Computed properties of BiSbSn2O7 (Imma)

This crystal was derived from Bi2Sn2O7 (Fd-3m) by replacing 50% of the Bi by Sb in an ordered pattern.

How was it computed?
We optimised the atoms and lattice with plane-wave PBE in Quantum ESPRESSO, keeping the symmetry. We then ran the hybrid PBE0@PBE (GPAW) on the result. For comparison we relaxed it with the machine-learned potential SevenNet-0.

Computing times, on virtual CPUs of a shared server
Method | k-points | One run
PBE (Quantum ESPRESSO) | 3×3×3 | 6.7 min on 8 CPUs
LAK (VASP) | 3×3×3 | not given
PBE0@PBE (GPAW) | 2×2×2 | not given
SevenNet-0 | n/a | under 1 s on 1 CPU
One run is the wall time to compute the 22-atom cell from scratch, at fixed geometry with those k-points, plus any analysis of its bands, orbitals and charges, which differs between methods.

A machine-learned potential finds that this structure, once disturbed, distorts and gains at least 60 meV per atom. Spin-orbit coupling is left out of the properties listed below, though the crystal holds Bi.

Where are the atoms?
data_BiSbSn2O7
_symmetry_space_group_name_H-M 'Imma'
_symmetry_Int_Tables_number 74
_cell_length_a 7.56
_cell_length_b 7.571
_cell_length_c 10.699
_cell_angle_alpha 90
_cell_angle_beta 90
_cell_angle_gamma 90
loop_
_atom_site_label
_atom_site_fract_x
_atom_site_fract_y
_atom_site_fract_z
O1 0 0.75 0.132
O2 0.2921 0.0412 0.1256
O3 0 0.25 0.1659
O4 0 0.25 0.5824
Sn1 0 0 0.5
Sn2 0.25 0.25 0.25
Bi1 0 0 0
Sb1 0.25 0.25 0.75

What does the calculation predict?
Method | Band gap (eV) | Formation energy (eV/atom) | Volume per atom (Å³) | Bulk modulus (GPa)
PBE | 2.04 | −1.350 | 13.92 | n/a
PBE0@PBE | 3.72 | n/a | n/a | n/a
SevenNet-0 | n/a | −1.467 | 13.83 | 155

In PBE the gap is indirect; the valence edge is mainly O p and Sb s; the conduction edge is mainly Sb p, Bi p and O s.

What is known of its stability?
At 0 K, SevenNet-0 finds it unstable, with imaginary vibration at the zone centre (down to 223i cm⁻¹).